Crystal record: ReNi5 (Cmmm)

This crystal was built from WNi5 (Cmmm) by replacing W by Ta, then replacing Ta by Re.

We optimised the atoms and lattice with plane-wave r2SCAN in our DFT code, keeping the symmetry. For comparison we relaxed it with the hybrid HSE06 (our DFT code), PBEsol (our DFT code) and the machine-learned potential MACE-MPA-0.

Computing times, on virtual CPUs of a shared AMD EPYC server
Method | k-points | One run
r2SCAN (our DFT code) | 11×11×10 | 87 s on 1 CPU
r2SCAN (VASP) | 11×11×10 | not given
PBEsol (our DFT code) | 11×11×10 | 51 s on 1 CPU
OFR2 (VASP) | 11×11×10 | not given
r2SCAN (our DFT code, second run) | 11×11×10 | 63 s on 1 CPU
HSE06 (our DFT code) | 9×9×8 | 61 s on 6 CPUs
HISS (our DFT code) | 9×9×8 | 52 s on 6 CPUs
MACE-MPA-0 | n/a | under 1 s on 1 CPU
PBEsol+DMFT (w2dynamics) | 12×12×12 | not given
One run is the wall time to compute the 6-atom cell from scratch, at fixed geometry with those k-points, plus any analysis of its bands, orbitals and charges, which differs between methods. DMFT's k-points and times are for primitive cells, which can have fewer atoms, and one run covers its bands and all the iterations of its loop.

The properties listed below are for a state with no moment on Ni. HSE06 tends to make a metal's bands too wide and its moments too large, so a GGA is often nearer to measurement. The density of states is a broadened average over interpolated bands, and can be 20% or more from the value at the Fermi level itself.

The crystal is orthorhombic (Cmmm). Its primitive cell in extended XYZ format, in Å:
6
Lattice="1.7712 -5.2809 0 1.7712 5.2809 0 0 0 3.5584" pbc="T T T"
Ni 1.771 0 1.779
Ni 1.771 -1.724 0
Ni 1.771 1.724 0
Ni 1.771 -3.519 1.779
Ni 1.771 3.519 1.779
Re 0 0 0

At 0 K, r2SCAN finds no imaginary vibration at the zone centre. In r2SCAN it is unstable against its elements.

Property | r2SCAN | HSE06 | PBEsol | MACE-MPA-0
Formation energy (eV/atom) | 0.060 | 0.219 | −0.002 | 0.016
Volume per atom (Å³) | 11.09 | 11.05 | 11.02 | 11.58
Bulk modulus (GPa) | n/a | n/a | 259 | 231
Density of states at E_F (states/eV per atom) | 0.93 | 0.49 | 1.00 | n/a
Shear modulus (GPa) | n/a | n/a | 115 | 111
Debye temperature from elasticity (K) | n/a | n/a | 462 | 457
Highest phonon at Γ (cm⁻¹) | 280 | 282 | 283 | 254

It has no band gap in r2SCAN, and the states at the Fermi level are mainly Ni d and Re d. It has none in HSE06 or HISS either. Dynamical mean-field theory (PBEsol+DMFT in w2dynamics; U = 8.5 eV and J = 0.93 eV on Ni d) describes the paramagnet at 600 K. Such results depend on U and J. The paramagnet is a Fermi liquid. It has a mass enhancement of 1.4 and no large unscreened d moment.